Cr3Mn4 (I4/mmm)

The starting structure is a calculated one from the Alexandria database (agm003257886).

The geometry is from r2SCAN (VASP, 500 eV cutoff) under symmetry constraints. Single-point runs followed with optPBE-vdW (VASP). Values from PBEsol (VASP) and the machine-learned potential PET-OMat-S follow a separate relaxation.

Computing times, on virtual CPUs of a shared AMD EPYC server
Method | k-points | One run
r2SCAN (VASP) | 13×13×13 | 2.3 min on 16 CPUs
PBEsol (VASP) | 13×13×13 | 97 s on 8 CPUs
optPBE-vdW (VASP) | 13×13×13 | 5.5 min on 2 CPUs
r2SCAN+rVV10 (VASP) | 13×13×13 | 5.5 min on 4 CPUs
PET-OMat-S | n/a | under 1 s on 1 CPU
One run is the wall time to compute the 7-atom cell from scratch, at fixed geometry with those k-points, plus any analysis of its bands, orbitals and charges, which differs between methods.

The properties listed below are for a state with no moment on Cr or Mn. The formation energy's elemental references include antiferromagnetic fcc Mn. optPBE-vdW is a nonlocal van der Waals functional whose exchange was fitted to molecular dimers. The density of states is a broadened average over interpolated bands, and can be 20% or more from the value at the Fermi level itself. A review of the runs doubts the formation energy from r2SCAN (VASP) and r2SCAN+rVV10 (VASP), as a missing or small moment may come from starting with too little spin, or none.

The crystal is tetragonal (I4/mmm). Its primitive cell in fractional coordinates:
a, b, c = 2.784, 2.784, 9.985 Å; α, β, γ = 98.01°, 81.99°, 90°
Cr 0 0 0
Cr 0.2871 0.7129 0.4258
Cr 0.7129 0.2871 0.5742
Mn 0.1454 0.8546 0.7092
Mn 0.8546 0.1454 0.2908
Mn 0.4316 0.5684 0.1369
Mn 0.5684 0.4316 0.8631

Method | Formation energy (eV/atom) | Volume per atom (Å³) | Bulk modulus (GPa) | Density of states at E_F (states/eV per atom)
r2SCAN | 0.418 | 10.84 | n/a | 1.10
PBEsol | 0.036 | 10.71 | n/a | 1.33
PET-OMat-S | 0.035 | 11.25 | 118 | n/a
optPBE-vdW | n/a | n/a | n/a | 1.31

It has no band gap in r2SCAN, and the states at the Fermi level are mainly Mn d and Cr d. The force field MEAM disagrees on the volume per atom, giving 12.24 Å³.

At 0 K, PET-OMat-S finds no imaginary vibration in a supercell of 28 atoms. In r2SCAN it is unstable against its elements.